Relaxed structures: K2NaCrH6

Films of K2NaCrH6 with (110) faces were cut to different thicknesses. Each has the bulk's composition, and bare surfaces. Indices refer to the conventional cell of the ordered crystal (Fm-3m). The in-plane lattice was held at the bulk's, and all atoms relaxed.

K2NaCrH6 (Fm-3m), spin-polarized, relaxed in PBEsol (VASP):
{"group": "Fm-3m", "cell": {"a": 8.055}, "sites": [["Cr", "4b", 0, 0, 0.5], ["H", "24e", 0, 0, 0.2845], ["K", "8c", 0.25, 0.25, 0.25], ["Na", "4a", 0, 0, 0]]}

The (110) surface of K2NaCrH6 (Fm-3m), 5.7 Å film, spin-polarized, relaxed in r2SCAN (VASP):
20
Lattice="5.7228 0 0 0 8.0933 0 0 0 18.3021" pbc="T T F"
H 1.624 0 6.742
H 4.098 0 6.742
K 0 1.811 7.697
K 0 6.282 7.697
H 2.861 1.774 7.85
Na 2.861 4.047 7.793
H 2.861 6.319 7.85
Cr 2.861 0 7.902
H 1.201 4.047 9.093
H 4.522 4.047 9.093
H 1.66 0 9.21
H 4.063 0 9.21
Cr 0 4.047 10.4
Na 0 0 10.509
H 0 2.272 10.452
H 0 5.821 10.452
K 2.861 2.236 10.605
K 2.861 5.858 10.605
H 1.237 4.047 11.56
H 4.486 4.047 11.56

The (110) surface of K2NaCrH6 (Fm-3m), 5.7 Å film, spin-polarized, relaxed in PBEsol (VASP):
20
Lattice="5.6958 0 0 0 8.0551 0 0 0 18.3021" pbc="T T F"
H 1.615 0 6.781
H 4.081 0 6.781
K 0 1.798 7.712
K 0 6.258 7.712
Na 2.848 4.028 7.774
Cr 2.848 0 7.933
H 2.848 1.755 7.858
H 2.848 6.3 7.858
H 1.187 4.028 9.071
H 4.508 4.028 9.071
H 1.661 0 9.231
H 4.035 0 9.231
H 0 2.273 10.444
Cr 0 4.028 10.369
H 0 5.783 10.444
Na 0 0 10.528
K 2.848 2.23 10.59
K 2.848 5.825 10.59
H 1.233 4.028 11.521
H 4.463 4.028 11.521

The (110) surface of K2NaCrH6 (Fm-3m), 8.5 Å film, spin-polarized, relaxed in r2SCAN (VASP):
30
Lattice="5.7228 0 0 0 8.0933 0 0 0 21.1498" pbc="T T F"
H 1.625 0 6.577
H 4.098 0 6.577
K 0 1.783 7.624
K 0 6.31 7.624
Cr 2.861 0 7.74
H 2.861 1.794 7.739
H 2.861 6.299 7.739
Na 2.861 4.047 7.962
H 1.602 0 8.998
H 4.121 0 8.998
H 1.198 4.047 9.31
H 4.524 4.047 9.31
Na 0 0 10.575
K 2.861 1.942 10.575
H 0 2.307 10.575
Cr 0 4.047 10.575
H 0 5.786 10.575
K 2.861 6.151 10.575
H 1.198 4.047 11.84
H 4.524 4.047 11.84
H 1.602 0 12.152
H 4.121 0 12.152
Na 2.861 4.047 13.188
Cr 2.861 0 13.41
H 2.861 1.794 13.411
H 2.861 6.299 13.411
K 0 1.783 13.525
K 0 6.31 13.525
H 1.625 0 14.573
H 4.098 0 14.573

The (110) surface of K2NaCrH6 (Fm-3m), 8.5 Å film, spin-polarized, relaxed in PBEsol (VASP):
30
Lattice="5.6958 0 0 0 8.0551 0 0 0 21.1498" pbc="T T F"
H 1.615 0 6.604
H 4.081 0 6.604
K 0 1.769 7.638
K 0 6.286 7.638
H 2.848 1.774 7.748
H 2.848 6.281 7.748
Cr 2.848 0 7.76
Na 2.848 4.028 7.959
H 1.597 0 9.004
H 4.098 0 9.004
H 1.185 4.028 9.314
H 4.511 4.028 9.314
Na 0 0 10.575
K 2.848 1.933 10.575
H 0 2.3 10.575
Cr 0 4.028 10.575
H 0 5.755 10.575
K 2.848 6.122 10.575
H 1.185 4.028 11.836
H 4.511 4.028 11.836
H 1.597 0 12.146
H 4.098 0 12.146
Na 2.848 4.028 13.19
Cr 2.848 0 13.39
H 2.848 1.774 13.402
H 2.848 6.281 13.402
K 0 1.769 13.512
K 0 6.286 13.512
H 1.615 0 14.546
H 4.081 0 14.546

The (110) surface of K2NaCrH6 (Fm-3m), 11.4 Å film, spin-polarized, relaxed in r2SCAN (VASP):
40
Lattice="5.7228 0 0 0 8.0933 0 0 0 23.9975" pbc="T T F"
H 1.629 0 6.616
H 4.094 0 6.616
K 0 1.781 7.643
K 0 6.312 7.643
Cr 2.861 0 7.782
H 2.861 1.788 7.767
H 2.861 6.305 7.767
Na 2.861 4.047 7.906
H 1.607 0 9.051
H 4.116 0 9.051
H 1.186 4.047 9.212
H 4.537 4.047 9.212
H 0 2.302 10.518
Cr 0 4.047 10.485
H 0 5.791 10.518
Na 0 0 10.624
K 2.861 1.978 10.588
K 2.861 6.115 10.588
H 1.247 4.047 11.71
H 4.476 4.047 11.71
H 1.615 0 12.288
H 4.108 0 12.288
K 0 2.069 13.41
Na 2.861 4.047 13.373
K 0 6.024 13.41
Cr 2.861 0 13.512
H 2.861 1.745 13.48
H 2.861 6.349 13.48
H 1.676 0 14.785
H 4.047 0 14.785
H 1.255 4.047 14.947
H 4.468 4.047 14.947
Na 0 0 16.092
H 0 2.258 16.23
Cr 0 4.047 16.216
H 0 5.835 16.23
K 2.861 2.266 16.354
K 2.861 5.828 16.354
H 1.232 4.047 17.381
H 4.49 4.047 17.381

The (110) surface of K2NaCrH6 (Fm-3m), 11.4 Å film, spin-polarized, relaxed in PBEsol (VASP):
40
Lattice="5.6958 0 0 0 8.0551 0 0 0 23.9975" pbc="T T F"
H 1.62 0 6.658
H 4.075 0 6.658
K 0 1.768 7.672
K 0 6.287 7.672
Cr 2.848 0 7.818
H 2.848 1.768 7.791
H 2.848 6.287 7.791
Na 2.848 4.028 7.913
H 1.602 0 9.072
H 4.094 0 9.072
H 1.168 4.028 9.213
H 4.527 4.028 9.213
H 0 2.296 10.523
Cr 0 4.028 10.485
H 0 5.759 10.523
Na 0 0 10.635
K 2.848 1.969 10.595
K 2.848 6.086 10.595
H 1.24 4.028 11.698
H 4.456 4.028 11.698
H 1.608 0 12.3
H 4.087 0 12.3
K 0 2.059 13.402
Na 2.848 4.028 13.362
K 0 5.996 13.402
Cr 2.848 0 13.513
H 2.848 1.732 13.475
H 2.848 6.323 13.475
H 1.68 0 14.784
H 4.016 0 14.784
H 1.246 4.028 14.925
H 4.45 4.028 14.925
Na 0 0 16.085
H 0 2.26 16.207
Cr 0 4.028 16.179
H 0 5.795 16.207
K 2.848 2.26 16.326
K 2.848 5.795 16.326
H 1.227 4.028 17.34
H 4.468 4.028 17.34
